Relaxed structures: MgHfPd2

In MgHfPd2, one Hf atom in 8 was replaced by Ti, Mn or Zr. All runs used one cell of 32 atoms, in which the atoms and the lattice relaxed.

MgHfPd2 (Fm-3m), relaxed in SG4 (VASP):
{"group": "Fm-3m", "cell": {"a": 6.435}, "sites": [["Hf", "4b", 0, 0, 0.5], ["Mg", "4a", 0, 0, 0], ["Pd", "8c", 0.25, 0.25, 0.25]]}

MgHfPd2 (Fm-3m), relaxed in r2SCAN+rVV10 (our DFT code):
{"group": "Fm-3m", "cell": {"a": 6.451}, "sites": [["Hf", "4b", 0, 0, 0.5], ["Mg", "4a", 0, 0, 0], ["Pd", "8c", 0.25, 0.25, 0.25]]}

Ti substituting for Hf in MgHfPd2 (Fm-3m), 1 in 8, relaxed in r2SCAN (our DFT code):
{"group": "Fm-3m", "cell": {"a": 12.909}, "sites": [["Hf", "4a", 0, 0, 0], ["Hf", "24d", 0, 0.25, 0.25], ["Mg", "8c", 0.25, 0.25, 0.25], ["Mg", "24e", 0, 0, 0.2515], ["Pd", "32f", 0.1229, 0.1229, 0.3771], ["Pd", "32f", 0.125, 0.125, 0.125], ["Ti", "4b", 0, 0, 0.5]]}

Ti substituting for Hf in MgHfPd2 (Fm-3m), 1 in 8, relaxed in PBEsol (our DFT code):
{"group": "Fm-3m", "cell": {"a": 12.839}, "sites": [["Hf", "4a", 0, 0, 0], ["Hf", "24d", 0, 0.25, 0.25], ["Mg", "8c", 0.25, 0.25, 0.25], ["Mg", "24e", 0, 0, 0.2513], ["Pd", "32f", 0.1229, 0.1229, 0.3771], ["Pd", "32f", 0.125, 0.125, 0.125], ["Ti", "4b", 0, 0, 0.5]]}

Ti substituting for Hf in MgHfPd2 (Fm-3m), 1 in 8, relaxed in r2SCAN+rVV10 (our DFT code):
{"group": "Fm-3m", "cell": {"a": 12.862}, "sites": [["Hf", "4a", 0, 0, 0], ["Hf", "24d", 0, 0.25, 0.25], ["Mg", "8c", 0.25, 0.25, 0.25], ["Mg", "24e", 0, 0, 0.2514], ["Pd", "32f", 0.1229, 0.1229, 0.3771], ["Pd", "32f", 0.125, 0.125, 0.125], ["Ti", "4b", 0, 0, 0.5]]}

Ti substituting for Hf in MgHfPd2 (Fm-3m), 1 in 8, relaxed in HSE06 (our DFT code):
{"group": "Fm-3m", "cell": {"a": 12.932}, "sites": [["Hf", "4a", 0, 0, 0], ["Hf", "24d", 0, 0.25, 0.25], ["Mg", "8c", 0.25, 0.25, 0.25], ["Mg", "24e", 0, 0, 0.2518], ["Pd", "32f", 0.1227, 0.1227, 0.3773], ["Pd", "32f", 0.1249, 0.1249, 0.1249], ["Ti", "4b", 0, 0, 0.5]]}

Mn substituting for Hf in MgHfPd2 (Fm-3m), 1 in 8, spin-polarized, relaxed in r2SCAN (our DFT code):
{"group": "Fm-3m", "cell": {"a": 12.909}, "sites": [["Hf", "4a", 0, 0, 0], ["Hf", "24d", 0, 0.25, 0.25], ["Mg", "8c", 0.25, 0.25, 0.25], ["Mg", "24e", 0, 0, 0.2541], ["Mn", "4b", 0, 0, 0.5], ["Pd", "32f", 0.1238, 0.1238, 0.1238], ["Pd", "32f", 0.1256, 0.1256, 0.3744]]}

Mn substituting for Hf in MgHfPd2 (Fm-3m), 1 in 8, spin-polarized, relaxed in PBEsol (our DFT code):
{"group": "Fm-3m", "cell": {"a": 12.828}, "sites": [["Hf", "4a", 0, 0, 0], ["Hf", "24d", 0, 0.25, 0.25], ["Mg", "8c", 0.25, 0.25, 0.25], ["Mg", "24e", 0, 0, 0.2539], ["Mn", "4b", 0, 0, 0.5], ["Pd", "32f", 0.124, 0.124, 0.124], ["Pd", "32f", 0.1247, 0.1247, 0.3753]]}

Mn substituting for Hf in MgHfPd2 (Fm-3m), 1 in 8, spin-polarized, relaxed in r2SCAN+rVV10 (our DFT code):
{"group": "Fm-3m", "cell": {"a": 12.859}, "sites": [["Hf", "4a", 0, 0, 0], ["Hf", "24d", 0, 0.25, 0.25], ["Mg", "8c", 0.25, 0.25, 0.25], ["Mg", "24e", 0, 0, 0.254], ["Mn", "4b", 0, 0, 0.5], ["Pd", "32f", 0.1239, 0.1239, 0.1239], ["Pd", "32f", 0.1254, 0.1254, 0.3746]]}

Mn substituting for Hf in MgHfPd2 (Fm-3m), 1 in 8, spin-polarized, relaxed in HSE06 (our DFT code):
{"group": "Fm-3m", "cell": {"a": 12.95}, "sites": [["Hf", "4a", 0, 0, 0], ["Hf", "24d", 0, 0.25, 0.25], ["Mg", "8c", 0.25, 0.25, 0.25], ["Mg", "24e", 0, 0, 0.2542], ["Mn", "4b", 0, 0, 0.5], ["Pd", "32f", 0.1234, 0.1234, 0.1234], ["Pd", "32f", 0.1268, 0.1268, 0.3732]]}

Zr substituting for Hf in MgHfPd2 (Fm-3m), 1 in 8, relaxed in r2SCAN (our DFT code):
{"group": "Fm-3m", "cell": {"a": 12.961}, "sites": [["Hf", "4a", 0, 0, 0], ["Hf", "24d", 0, 0.25, 0.25], ["Mg", "8c", 0.25, 0.25, 0.25], ["Mg", "24e", 0, 0, 0.25], ["Pd", "32f", 0.1249, 0.1249, 0.1249], ["Pd", "32f", 0.1259, 0.1259, 0.3741], ["Zr", "4b", 0, 0, 0.5]]}

Zr substituting for Hf in MgHfPd2 (Fm-3m), 1 in 8, relaxed in PBEsol (our DFT code):
{"group": "Fm-3m", "cell": {"a": 12.889}, "sites": [["Hf", "4a", 0, 0, 0], ["Hf", "24d", 0, 0.25, 0.25], ["Mg", "8c", 0.25, 0.25, 0.25], ["Mg", "24e", 0, 0, 0.2501], ["Pd", "32f", 0.1249, 0.1249, 0.1249], ["Pd", "32f", 0.1258, 0.1258, 0.3742], ["Zr", "4b", 0, 0, 0.5]]}

Zr substituting for Hf in MgHfPd2 (Fm-3m), 1 in 8, relaxed in SG4 (VASP):
{"group": "Fm-3m", "cell": {"a": 12.88}, "sites": [["Hf", "4a", 0, 0, 0], ["Hf", "24d", 0, 0.25, 0.25], ["Mg", "8c", 0.25, 0.25, 0.25], ["Mg", "24e", 0, 0, 0.2502], ["Pd", "32f", 0.1249, 0.1249, 0.1249], ["Pd", "32f", 0.1259, 0.1259, 0.3741], ["Zr", "4b", 0, 0, 0.5]]}

Zr substituting for Hf in MgHfPd2 (Fm-3m), 1 in 8, relaxed in r2SCAN+rVV10 (our DFT code):
{"group": "Fm-3m", "cell": {"a": 12.914}, "sites": [["Hf", "4a", 0, 0, 0], ["Hf", "24d", 0, 0.25, 0.25], ["Mg", "8c", 0.25, 0.25, 0.25], ["Mg", "24e", 0, 0, 0.25], ["Pd", "32f", 0.1249, 0.1249, 0.1249], ["Pd", "32f", 0.1259, 0.1259, 0.3741], ["Zr", "4b", 0, 0, 0.5]]}

Zr substituting for Hf in MgHfPd2 (Fm-3m), 1 in 8, relaxed in HSE06 (our DFT code):
{"group": "Fm-3m", "cell": {"a": 12.985}, "sites": [["Hf", "4a", 0, 0, 0], ["Hf", "24d", 0, 0.25, 0.25], ["Mg", "8c", 0.25, 0.25, 0.25], ["Mg", "24e", 0, 0, 0.2502], ["Pd", "32f", 0.1249, 0.1249, 0.1249], ["Pd", "32f", 0.1257, 0.1257, 0.3743], ["Zr", "4b", 0, 0, 0.5]]}
